Relaxed structures: ReNCl4

One point defect at a time was put into ReNCl4: Cl vacancy; Re vacancy; O interstitial. The perfect cell has 24 atoms. Its lattice was held, and the atoms relaxed.

ReNCl4 (I4), relaxed in rev-vdW-DF2 (VASP):
{"group": "I4", "cell": {"a": 8.209, "c": 3.991}, "sites": [["Cl", "8c", 0.0774, 0.2669, 0.0734], ["N", "2a", 0, 0, 0.5631], ["Re", "2a", 0, 0, 0.9883]]}

A neutral Cl vacancy in ReNCl4 (I4), 24-atom cell, spin-polarized, relaxed in rev-vdW-DF2 (VASP):
23
Lattice="0 0 -7.9812 0 8.2086 0 8.2086 0 0" pbc="T T T"
Re 0.088 0.33 -7.974
N 4.066 4.139 -7.753
Cl 0.698 2.426 -7.747
Cl 6.074 0.384 -7.603
Cl 1.984 7.369 -7.613
Re 4.1 4.084 -6.057
Cl 3.538 1.854 -5.789
Cl 6.323 3.517 -5.765
N 8.195 8.174 -5.751
Cl 1.883 4.641 -5.644
Cl 4.666 6.285 -5.636
Re 8.201 8.19 -4.047
N 4.126 4.03 -3.763
Cl 6.022 0.632 -3.687
Cl 0.631 2.174 -3.712
Cl 2.184 7.578 -3.689
Cl 7.578 6.029 -3.606
Re 4.107 4.087 -2.068
Cl 1.895 4.711 -1.812
Cl 4.704 6.302 -1.785
N 0.034 0.151 -1.681
Cl 3.518 1.884 -1.665
Cl 6.315 3.514 -1.677

A neutral Re vacancy in ReNCl4 (I4), 24-atom cell, spin-polarized, relaxed in rev-vdW-DF2 (VASP):
23
Lattice="0 0 -7.9812 0 8.2086 0 8.2086 0 0" pbc="T T T"
N 4.052 4.077 -7.699
Cl 6.002 0.577 -7.571
Cl 0.637 2.053 -7.636
Cl 7.492 5.956 -7.546
Cl 2.093 7.432 -7.538
Re 4.131 4.063 -6.004
Cl 6.327 3.58 -5.729
Cl 3.58 1.863 -5.632
Cl 1.84 4.642 -5.568
Cl 4.568 6.318 -5.616
N 8.077 7.607 -4.655
Cl 0.873 3.033 -4.388
Cl 6.994 0.752 -4.157
Cl 1.525 7.933 -4.09
Cl 7.51 6.13 -3.85
N 4.053 4.098 -3.71
Re 4.052 4.1 -2.014
Cl 3.479 1.88 -1.71
Cl 6.273 3.506 -1.707
Cl 4.655 6.303 -1.691
N 8.144 8.062 -1.684
Cl 1.867 4.695 -1.622
Re 8.142 8.107 -0.019

A neutral O interstitial in ReNCl4 (I4), 24-atom cell, relaxed in rev-vdW-DF2 (VASP):
25
Lattice="0 0 -7.9812 0 8.2086 0 8.2086 0 0" pbc="T T T"
Cl 0.715 2.196 -7.791
Cl 6.087 0.669 -7.703
Cl 2.239 7.562 -7.689
N 4.302 4.033 -7.646
Cl 7.603 6.056 -7.563
Re 4.172 4.086 -5.959
N 0.061 0.111 -5.759
Cl 1.96 4.715 -5.832
Cl 3.52 1.9 -5.612
Cl 4.765 6.29 -5.636
Cl 6.338 3.465 -5.472
Re 0.07 0.085 -4.064
Cl 7.595 6.04 -3.882
Cl 2.231 7.588 -3.758
Cl 6.083 0.64 -3.689
Cl 0.72 2.229 -3.66
N 4.024 4.125 -3.641
Cl 1.148 5.059 -2.287
Re 4.192 4.058 -1.952
Cl 6.406 3.431 -1.796
N 0.049 8.147 -1.762
Cl 3.616 1.828 -1.656
Cl 4.856 6.261 -1.629
O 2.441 4.531 -1.329
Re 0.055 0 -0.063
